Relaxed structures: NbRuAl2

In NbRuAl2, one Ru atom in 8 was replaced by Cu, Ag or Pt. All runs used one cell of 32 atoms, in which the atoms and the lattice relaxed.

Cu substituting for Ru in NbRuAl2 (I-4m2), 1 in 8, relaxed in PBEsol (Quantum ESPRESSO):
{"group": "I-4m2", "cell": {"a": 7.819, "c": 15.658}, "sites": [["Al", "2c", 0, 0.5, 0.25], ["Al", "2d", 0, 0.5, 0.75], ["Al", "4e", 0, 0, 0.2471], ["Al", "8g", 0.2451, 0.2451, 0.5], ["Al", "8i", 0, 0.2463, 0.3757], ["Al", "8i", 0, 0.2506, 0.8763], ["Cu", "2b", 0, 0, 0.5], ["Nb", "8i", 0, 0.2491, 0.6309], ["Nb", "8i", 0, 0.254, 0.1219], ["Ru", "2a", 0, 0, 0], ["Ru", "4f", 0, 0.5, 0.5008], ["Ru", "8h", 0.2497, 0.2503, 0.25]]}

Ag substituting for Ru in NbRuAl2 (I-4m2), 1 in 8, relaxed in PBEsol (Quantum ESPRESSO):
{"group": "I-4m2", "cell": {"a": 7.819, "c": 15.831}, "sites": [["Ag", "2b", 0, 0, 0.5], ["Al", "2c", 0, 0.5, 0.25], ["Al", "2d", 0, 0.5, 0.75], ["Al", "4e", 0, 0, 0.2478], ["Al", "8g", 0.2497, 0.2497, 0], ["Al", "8i", 0, 0.2487, 0.3743], ["Al", "8i", 0, 0.2487, 0.8751], ["Nb", "8i", 0, 0.2533, 0.6322], ["Nb", "8i", 0, 0.2539, 0.1229], ["Ru", "2a", 0, 0, 0], ["Ru", "4f", 0, 0.5, 0.5019], ["Ru", "8h", 0.25, 0.25, 0.25]]}

Pt substituting for Ru in NbRuAl2 (I-4m2), 1 in 8, relaxed in PBEsol (Quantum ESPRESSO):
{"group": "I-4m2", "cell": {"a": 7.827, "c": 15.704}, "sites": [["Al", "2c", 0, 0.5, 0.25], ["Al", "2d", 0, 0.5, 0.75], ["Al", "4e", 0, 0, 0.2467], ["Al", "8g", 0.245, 0.245, 0.5], ["Al", "8i", 0, 0.2468, 0.3742], ["Al", "8i", 0, 0.2517, 0.8769], ["Nb", "8i", 0, 0.2516, 0.6319], ["Nb", "8i", 0, 0.2522, 0.122], ["Pt", "2b", 0, 0, 0.5], ["Ru", "2a", 0, 0, 0], ["Ru", "4f", 0, 0.5, 0.0026], ["Ru", "8h", 0.2498, 0.2502, 0.75]]}

Pt substituting for Ru in NbRuAl2 (I-4m2), 1 in 8, relaxed in r2SCAN (VASP):
{"group": "I-4m2", "cell": {"a": 7.853, "c": 15.788}, "sites": [["Al", "2c", 0, 0.5, 0.25], ["Al", "2d", 0, 0.5, 0.75], ["Al", "4e", 0, 0, 0.2471], ["Al", "8g", 0.2457, 0.2457, 0.5], ["Al", "8i", 0, 0.247, 0.3745], ["Al", "8i", 0, 0.2513, 0.8766], ["Nb", "8i", 0, 0.2518, 0.6313], ["Nb", "8i", 0, 0.2521, 0.1224], ["Pt", "2b", 0, 0, 0.5], ["Ru", "2a", 0, 0, 0], ["Ru", "4f", 0, 0.5, 0.002], ["Ru", "8h", 0.25, 0.25, 0.25]]}
